Relaxed structures: La2ScAlO6

In La2ScAlO6, every La atom was replaced by Ga, Y or Lu. Each began in the structure of La2ScAlO6, and the atoms and the lattice relaxed within its symmetry.

Lu2ScAlO6 (P4/mmm), held on the lattice of La2ScAlO6, relaxed in PBEsol (VASP):
{"group": "P4/mmm", "cell": {"a": 3.928, "c": 7.725}, "sites": [["Al", "1a", 0, 0, 0], ["Lu", "2h", 0.5, 0.5, 0.237], ["O", "2e", 0, 0.5, 0.5], ["O", "2f", 0, 0.5, 0], ["O", "2g", 0, 0, 0.2337], ["Sc", "1b", 0, 0, 0.5]]}
